Computed properties of SnSi7C3Ge5 (R3m)

The starting structure is that of SiGe (F-43m), with 3/8 of the Ge replaced by C and 1/8 of the Si replaced by Sn in one ordered arrangement.

We optimised the atoms and lattice with plane-wave r2SCAN in our DFT code, keeping the symmetry. For comparison we relaxed it with PBEsol (our DFT code).

Computing times, on virtual CPUs of a shared AMD EPYC server
Method | k-points | One run
r2SCAN (our DFT code) | 9×9×9 | 2.8 min on 2 CPUs
PBEsol (our DFT code) | 9×9×9 | 3.2 min on 1 CPU
OFR2 (VASP) | 9×9×9 | not given
r2SCAN+rVV10 (our DFT code) | 9×9×9 | 88 s on 2 CPUs
HISS (our DFT code) | 9×9×9 | 2.2 min on 16 CPUs
HSE06 (our DFT code) | 9×9×9 | 1.7 min on 16 CPUs
One run is the wall time to compute the 16-atom cell from scratch, at fixed geometry with those k-points, plus any analysis of its bands, orbitals and charges, which differs between methods.

The formation energy's elemental references include diamond-cubic C. The hardness isn't simulated, but is estimated as 0.151 times the shear modulus, by Teter's empirical rule. In tests on known covalent crystals, that was typically within 20% of the measured hardness, and at times 50% off. It leaves out the hardening of real samples by alloying, dopants and other defects. The k-mesh alone can make changes of about 3% in the density of states, so its trend here is hardly resolved.

The crystal is trigonal (R3m). Its primitive cell in extended XYZ format, in Å:
16
Lattice="3.1848 -1.8388 0 0 -3.6775 0 -1.0616 1.8388 -24.2454" pbc="T T T"
C 1.062 -1.839 -1.108
C 0 0 -6.85
C 0 0 -15.888
Si 1.062 -1.839 -2.997
Si 2.123 -3.678 -6.289
Si 0 0 -8.753
Si 1.062 -1.839 -12.049
Si 2.123 -3.678 -15.329
Si 0 0 -17.792
Si 1.062 -1.839 -21.088
Ge 2.123 -3.678 -3.919
Ge 1.062 -1.839 -9.677
Ge 2.123 -3.678 -12.954
Ge 1.062 -1.839 -18.714
Ge 2.123 -3.678 -21.991
Sn 0 0 -0.382

Method | Formation energy (eV/atom) | Volume per atom (Å³) | Bulk modulus (GPa) | Vickers hardness estimate (GPa)
r2SCAN | 0.326 | 17.75 | n/a | n/a
PBEsol | 0.334 | 17.57 | 95 | 8.5

It has no band gap in r2SCAN. It has none in HISS either.

At 0 K, PBEsol finds no imaginary vibration at the zone centre. In r2SCAN it is unstable against its elements.